Relaxed structures: Y2C3

A uniaxial stress strained Y2C3 along [111]. Positive strain is tensile. The atoms and the rest of the lattice relaxed, so that the only stress is the imposed one.

Y2C3 (I-43d), relaxed in PBEsol (VASP):
{"group": "I-43d", "cell": {"a": 8.147}, "sites": [["C", "24d", 0, 0.25, 0.7928], ["Y", "16c", 0.0504, 0.4496, 0.5504]]}

Y2C3 (I-43d), -0.5% uniaxial strain along [111], relaxed in PBEsol (VASP):
{"group": "R3c", "cell": {"a": 11.547, "c": 7.02}, "sites": [["C", "18b", 0.1119, 0.4292, 0.6341], ["C", "18b", 0.182, 0.0737, 0.8653], ["Y", "6a", 0, 0, 0.0997], ["Y", "18b", 0.0336, 0.4659, 0.9673]]}

Y2C3 (I-43d), -1% uniaxial strain along [111], relaxed in PBEsol (VASP):
{"group": "R3c", "cell": {"a": 11.566, "c": 6.985}, "sites": [["C", "18b", 0.1122, 0.4295, 0.6329], ["C", "18b", 0.1825, 0.0755, 0.8666], ["Y", "6a", 0, 0, 0.0993], ["Y", "18b", 0.0334, 0.4656, 0.9673]]}

Y2C3 (I-43d), -1.5% uniaxial strain along [111], relaxed in PBEsol (VASP):
{"group": "R3c", "cell": {"a": 11.588, "c": 6.949}, "sites": [["C", "18b", 0.1127, 0.43, 0.6319], ["C", "18b", 0.1829, 0.0774, 0.8678], ["Y", "6a", 0, 0, 0.0989], ["Y", "18b", 0.0332, 0.4652, 0.9673]]}

Y2C3 (I-43d), -1.5% uniaxial strain along [111], relaxed in r2SCAN (GPAW):
{"group": "R3c", "cell": {"a": 11.728, "c": 7.028}, "sites": [["C", "18b", 0.1145, 0.4306, 0.6286], ["C", "18b", 0.1842, 0.0804, 0.8713], ["Y", "6a", 0, 0, 0.0962], ["Y", "18b", 0.033, 0.465, 0.968]]}

Y2C3 (I-43d), -1.5% uniaxial strain along [111], other dimensions held, relaxed in PBEsol (VASP):
{"group": "R3c", "cell": {"a": 11.521, "c": 6.949}, "sites": [["C", "18b", 0.112, 0.4296, 0.6337], ["C", "18b", 0.1822, 0.0749, 0.8659], ["Y", "6a", 0, 0, 0.0996], ["Y", "18b", 0.0335, 0.4656, 0.9672]]}
